Relaxed structures: Ba2PtSi

In Ba2PtSi, one Si atom in 8 was replaced by Al, Zn or Ge. All runs used one cell of 32 atoms, in which the atoms and the lattice relaxed.

Ba2PtSi (Amm2), relaxed in HSE12s:
{"group": "Amm2", "cell": {"a": 4.548, "b": 5.141, "c": 10.794}, "sites": [["Ba", "2a", 0, 0, 0.0016], ["Ba", "2b", 0.5, 0, 0.7007], ["Pt", "2a", 0, 0, 0.3121], ["Si", "2b", 0.5, 0, 0.382]]}

Ba2PtSi (Amm2), relaxed in HSE06:
{"group": "Amm2", "cell": {"a": 4.555, "b": 5.133, "c": 10.787}, "sites": [["Ba", "2a", 0, 0, 0.0016], ["Ba", "2b", 0.5, 0, 0.7009], ["Pt", "2a", 0, 0, 0.3116], ["Si", "2b", 0.5, 0, 0.3823]]}

Al substituting for Si in Ba2PtSi (Amm2), 1 in 8, relaxed in r2SCAN:
{"group": "Cmm2", "cell": {"a": 10.257, "b": 18.094, "c": 10.918}, "sites": [["Al", "2b", 0, 0.5, 0.6229], ["Ba", "2a", 0, 0, 0.301], ["Ba", "2b", 0, 0.5, 0.2934], ["Ba", "4c", 0.25, 0.25, 0.798], ["Ba", "4d", 0.2436, 0, 0.8038], ["Ba", "4e", 0, 0.1257, 0.0004], ["Ba", "4e", 0, 0.2498, 0.2973], ["Ba", "4e", 0, 0.3757, 0.9981], ["Ba", "8f", 0.2495, 0.3736, 0.4982], ["Pt", "4e", 0, 0.1239, 0.691], ["Pt", "4e", 0, 0.37, 0.694], ["Pt", "8f", 0.249, 0.1251, 0.1893], ["Si", "2a", 0, 0, 0.6144], ["Si", "4c", 0.25, 0.25, 0.1148], ["Si", "4d", 0.2478, 0, 0.116], ["Si", "4e", 0, 0.2474, 0.6101]]}

Al substituting for Si in Ba2PtSi (Amm2), 1 in 8, relaxed in PBEsol:
{"group": "Cmm2", "cell": {"a": 10.039, "b": 17.818, "c": 10.819}, "sites": [["Al", "2b", 0, 0.5, 0.6179], ["Ba", "2a", 0, 0, 0.3015], ["Ba", "2b", 0, 0.5, 0.2928], ["Ba", "4c", 0.25, 0.25, 0.7982], ["Ba", "4d", 0.245, 0, 0.8037], ["Ba", "4e", 0, 0.1255, 0.0005], ["Ba", "4e", 0, 0.2495, 0.2976], ["Ba", "4e", 0, 0.3755, 0.9996], ["Ba", "8f", 0.2493, 0.3735, 0.4986], ["Pt", "4e", 0, 0.1242, 0.693], ["Pt", "4e", 0, 0.3701, 0.6965], ["Pt", "8f", 0.2489, 0.1251, 0.1915], ["Si", "2a", 0, 0, 0.6123], ["Si", "4c", 0.25, 0.25, 0.1122], ["Si", "4d", 0.2474, 0, 0.113], ["Si", "4e", 0, 0.2477, 0.6074]]}

Al substituting for Si in Ba2PtSi (Amm2), 1 in 8, relaxed in HSE12s:
{"group": "Cmm2", "cell": {"a": 10.278, "b": 18.181, "c": 10.903}, "sites": [["Al", "2b", 0, 0.5, 0.626], ["Ba", "2a", 0, 0, 0.301], ["Ba", "2b", 0, 0.5, 0.2922], ["Ba", "4c", 0.25, 0.25, 0.7976], ["Ba", "4d", 0.2431, 0, 0.8042], ["Ba", "4e", 0, 0.1257, 0.001], ["Ba", "4e", 0, 0.2499, 0.2966], ["Ba", "4e", 0, 0.3755, 0.9982], ["Ba", "8f", 0.2495, 0.3734, 0.4988], ["Pt", "4e", 0, 0.1237, 0.6894], ["Pt", "4e", 0, 0.3698, 0.6913], ["Pt", "8f", 0.2489, 0.1251, 0.1875], ["Si", "2a", 0, 0, 0.6165], ["Si", "4c", 0.25, 0.25, 0.1165], ["Si", "4d", 0.2475, 0, 0.1177], ["Si", "4e", 0, 0.2472, 0.6115]]}

Al substituting for Si in Ba2PtSi (Amm2), 1 in 8, relaxed in HSE06:
{"group": "Cmm2", "cell": {"a": 10.263, "b": 18.22, "c": 10.891}, "sites": [["Al", "2b", 0, 0.5, 0.6264], ["Ba", "2a", 0, 0, 0.3009], ["Ba", "2b", 0, 0.5, 0.2921], ["Ba", "4c", 0.25, 0.25, 0.7975], ["Ba", "4d", 0.2432, 0, 0.8042], ["Ba", "4e", 0, 0.1256, 0.0007], ["Ba", "4e", 0, 0.2498, 0.2965], ["Ba", "4e", 0, 0.3755, 0.9978], ["Ba", "8f", 0.2493, 0.3734, 0.4989], ["Pt", "4e", 0, 0.1236, 0.6896], ["Pt", "4e", 0, 0.3698, 0.6912], ["Pt", "8f", 0.249, 0.1251, 0.1879], ["Si", "2a", 0, 0, 0.6167], ["Si", "4c", 0.25, 0.25, 0.1162], ["Si", "4d", 0.2476, 0, 0.1175], ["Si", "4e", 0, 0.2471, 0.6116]]}

Zn substituting for Si in Ba2PtSi (Amm2), 1 in 8, relaxed in r2SCAN:
{"group": "Cmm2", "cell": {"a": 10.161, "b": 18.085, "c": 10.975}, "sites": [["Ba", "2a", 0, 0, 0.3025], ["Ba", "2b", 0, 0.5, 0.2906], ["Ba", "4c", 0.25, 0.25, 0.7985], ["Ba", "4d", 0.2455, 0.5, 0.8003], ["Ba", "4e", 0, 0.1236, 0.9994], ["Ba", "4e", 0, 0.2468, 0.298], ["Ba", "4e", 0, 0.3741, 0.003], ["Ba", "8f", 0.2462, 0.3733, 0.4988], ["Pt", "4e", 0, 0.1242, 0.6914], ["Pt", "4e", 0, 0.3682, 0.6965], ["Pt", "8f", 0.2488, 0.1251, 0.1905], ["Si", "2a", 0, 0, 0.6165], ["Si", "4c", 0.25, 0.25, 0.116], ["Si", "4d", 0.2471, 0, 0.1138], ["Si", "4e", 0, 0.247, 0.6081], ["Zn", "2b", 0, 0.5, 0.6122]]}

Zn substituting for Si in Ba2PtSi (Amm2), 1 in 8, relaxed in PBEsol:
{"group": "Cmm2", "cell": {"a": 9.96, "b": 17.758, "c": 10.886}, "sites": [["Ba", "2a", 0, 0, 0.3024], ["Ba", "2b", 0, 0.5, 0.29], ["Ba", "4c", 0.25, 0.25, 0.799], ["Ba", "4d", 0.2449, 0.5, 0.7996], ["Ba", "4e", 0, 0.1239, 0.9996], ["Ba", "4e", 0, 0.247, 0.2986], ["Ba", "4e", 0, 0.374, 0.0036], ["Ba", "8f", 0.2464, 0.3732, 0.4995], ["Pt", "4e", 0, 0.1245, 0.6937], ["Pt", "4e", 0, 0.369, 0.6992], ["Pt", "8f", 0.2488, 0.1249, 0.1934], ["Si", "2a", 0, 0, 0.6135], ["Si", "4c", 0.25, 0.25, 0.1131], ["Si", "4d", 0.2466, 0, 0.11], ["Si", "4e", 0, 0.2477, 0.6063], ["Zn", "2b", 0, 0.5, 0.6062]]}

Zn substituting for Si in Ba2PtSi (Amm2), 1 in 8, relaxed in HSE12s:
{"group": "Cmm2", "cell": {"a": 10.184, "b": 18.178, "c": 10.986}, "sites": [["Ba", "2a", 0, 0, 0.3023], ["Ba", "2b", 0, 0.5, 0.2869], ["Ba", "4c", 0.25, 0.25, 0.7977], ["Ba", "4d", 0.2484, 0.5, 0.8018], ["Ba", "4e", 0, 0.1238, 0.0007], ["Ba", "4e", 0, 0.2471, 0.2969], ["Ba", "4e", 0, 0.3738, 0.0032], ["Ba", "8f", 0.2463, 0.3728, 0.4993], ["Pt", "4e", 0, 0.1236, 0.6902], ["Pt", "4e", 0, 0.3661, 0.6951], ["Pt", "8f", 0.2487, 0.1251, 0.1888], ["Si", "2a", 0, 0, 0.6178], ["Si", "4c", 0.25, 0.25, 0.1174], ["Si", "4d", 0.2458, 0, 0.1151], ["Si", "4e", 0, 0.2461, 0.6085], ["Zn", "2b", 0, 0.5, 0.6157]]}

Zn substituting for Si in Ba2PtSi (Amm2), 1 in 8, relaxed in HSE06:
{"group": "Cmm2", "cell": {"a": 10.157, "b": 18.216, "c": 10.971}, "sites": [["Ba", "2a", 0, 0, 0.3022], ["Ba", "2b", 0, 0.5, 0.2876], ["Ba", "4c", 0.25, 0.25, 0.7976], ["Ba", "4d", 0.2475, 0.5, 0.8014], ["Ba", "4e", 0, 0.1235, 0.0002], ["Ba", "4e", 0, 0.2467, 0.297], ["Ba", "4e", 0, 0.3738, 0.0031], ["Ba", "8f", 0.2457, 0.3728, 0.4995], ["Pt", "4e", 0, 0.1236, 0.6903], ["Pt", "4e", 0, 0.3666, 0.695], ["Pt", "8f", 0.2487, 0.1251, 0.1892], ["Si", "2a", 0, 0, 0.6179], ["Si", "4c", 0.25, 0.25, 0.1171], ["Si", "4d", 0.2463, 0, 0.1149], ["Si", "4e", 0, 0.2461, 0.6086], ["Zn", "2b", 0, 0.5, 0.6161]]}

Ge substituting for Si in Ba2PtSi (Amm2), 1 in 8, relaxed in r2SCAN:
{"group": "Cmm2", "cell": {"a": 10.238, "b": 18.148, "c": 10.841}, "sites": [["Ba", "2a", 0, 0, 0.2993], ["Ba", "2b", 0, 0.5, 0.296], ["Ba", "4c", 0.25, 0.25, 0.8014], ["Ba", "4d", 0.2482, 0.5, 0.7973], ["Ba", "4e", 0, 0.1244, 0.9979], ["Ba", "4e", 0, 0.2491, 0.3008], ["Ba", "4e", 0, 0.3745, 0.9993], ["Ba", "8f", 0.2483, 0.3754, 0.4987], ["Ge", "2b", 0, 0.5, 0.6071], ["Pt", "4e", 0, 0.1241, 0.6901], ["Pt", "4e", 0, 0.3703, 0.6937], ["Pt", "8f", 0.2498, 0.1249, 0.1895], ["Si", "2a", 0, 0, 0.6143], ["Si", "4c", 0.25, 0.25, 0.1176], ["Si", "4d", 0.2489, 0, 0.1142], ["Si", "4e", 0, 0.2481, 0.6174]]}

Ge substituting for Si in Ba2PtSi (Amm2), 1 in 8, relaxed in PBEsol:
{"group": "Cmm2", "cell": {"a": 10.031, "b": 17.905, "c": 10.723}, "sites": [["Ba", "2a", 0, 0, 0.2997], ["Ba", "2b", 0, 0.5, 0.2965], ["Ba", "4c", 0.25, 0.25, 0.8012], ["Ba", "4d", 0.2489, 0.5, 0.7984], ["Ba", "4e", 0, 0.1247, 0.9986], ["Ba", "4e", 0, 0.2494, 0.3008], ["Ba", "4e", 0, 0.3745, 0.9995], ["Ba", "8f", 0.2488, 0.3751, 0.499], ["Ge", "2b", 0, 0.5, 0.606], ["Pt", "4e", 0, 0.1242, 0.6918], ["Pt", "4e", 0, 0.3709, 0.6953], ["Pt", "8f", 0.2498, 0.1249, 0.1911], ["Si", "2a", 0, 0, 0.6121], ["Si", "4c", 0.25, 0.25, 0.1148], ["Si", "4d", 0.249, 0, 0.1123], ["Si", "4e", 0, 0.2484, 0.6144]]}

Ge substituting for Si in Ba2PtSi (Amm2), 1 in 8, relaxed in HSE12s:
{"group": "Cmm2", "cell": {"a": 10.264, "b": 18.253, "c": 10.813}, "sites": [["Ba", "2a", 0, 0, 0.2988], ["Ba", "2b", 0, 0.5, 0.2953], ["Ba", "4c", 0.25, 0.25, 0.801], ["Ba", "4d", 0.249, 0.5, 0.7971], ["Ba", "4e", 0, 0.1244, 0.9982], ["Ba", "4e", 0, 0.2491, 0.3005], ["Ba", "4e", 0, 0.3745, 0.9994], ["Ba", "8f", 0.2483, 0.3756, 0.4991], ["Ge", "2b", 0, 0.5, 0.6094], ["Pt", "4e", 0, 0.1241, 0.6881], ["Pt", "4e", 0, 0.3701, 0.6917], ["Pt", "8f", 0.2498, 0.1249, 0.1875], ["Si", "2a", 0, 0, 0.616], ["Si", "4c", 0.25, 0.25, 0.1198], ["Si", "4d", 0.2489, 0, 0.1161], ["Si", "4e", 0, 0.248, 0.6196]]}

Ge substituting for Si in Ba2PtSi (Amm2), 1 in 8, relaxed in HSE06:
{"group": "Cmm2", "cell": {"a": 10.249, "b": 18.279, "c": 10.808}, "sites": [["Ba", "2a", 0, 0, 0.2986], ["Ba", "2b", 0, 0.5, 0.295], ["Ba", "4c", 0.25, 0.25, 0.801], ["Ba", "4d", 0.2488, 0.5, 0.7966], ["Ba", "4e", 0, 0.1243, 0.998], ["Ba", "4e", 0, 0.2491, 0.3004], ["Ba", "4e", 0, 0.3745, 0.9993], ["Ba", "8f", 0.2482, 0.3757, 0.4991], ["Ge", "2b", 0, 0.5, 0.6088], ["Pt", "4e", 0, 0.1241, 0.6887], ["Pt", "4e", 0, 0.37, 0.6923], ["Pt", "8f", 0.2498, 0.125, 0.188], ["Si", "2a", 0, 0, 0.6157], ["Si", "4c", 0.25, 0.25, 0.1197], ["Si", "4d", 0.2488, 0, 0.1157], ["Si", "4e", 0, 0.248, 0.6195]]}
